Relaxed structures: ZrCl4

In ZrCl4, a fraction x of the Zr atoms was replaced by Ti. Every composition used one cell of 10 atoms with 2 of these sites, and the atoms and the lattice relaxed.

ZrCl4 (P2/c), relaxed in PBE+D3(BJ) (GPAW):
{"group": "P2/c", "cell": {"a": 6.3, "b": 7.372, "c": 6.195, "beta": 108.75}, "sites": [["Cl", "4g", 0.243, 0.1329, 0.0158], ["Cl", "4g", 0.2694, 0.3911, 0.5036], ["Zr", "2f", 0.5, 0.3331, 0.25]]}

ZrTiCl8 (P2), relaxed in PBE+D3(BJ) (GPAW):
{"group": "P2", "cell": {"a": 6.052, "b": 7.284, "c": 6.186, "beta": 108.04}, "sites": [["Cl", "2e", 0.2304, 0.8689, 0.764], ["Cl", "2e", 0.253, 0.386, 0.7266], ["Cl", "2e", 0.2619, 0.6028, 0.269], ["Cl", "2e", 0.2755, 0.1428, 0.2579], ["Ti", "1d", 0.5, 0.3344, 0.5], ["Zr", "1b", 0, 0.6645, 0.5]]}

TiCl4 (P2/c), relaxed in PBE+D3(BJ) (GPAW):
{"group": "P2/c", "cell": {"a": 6.091, "b": 7.184, "c": 5.91, "beta": 107.97}, "sites": [["Cl", "4g", 0.251, 0.1414, 0.0243], ["Cl", "4g", 0.273, 0.392, 0.5022], ["Ti", "2f", 0.5, 0.3367, 0.25]]}
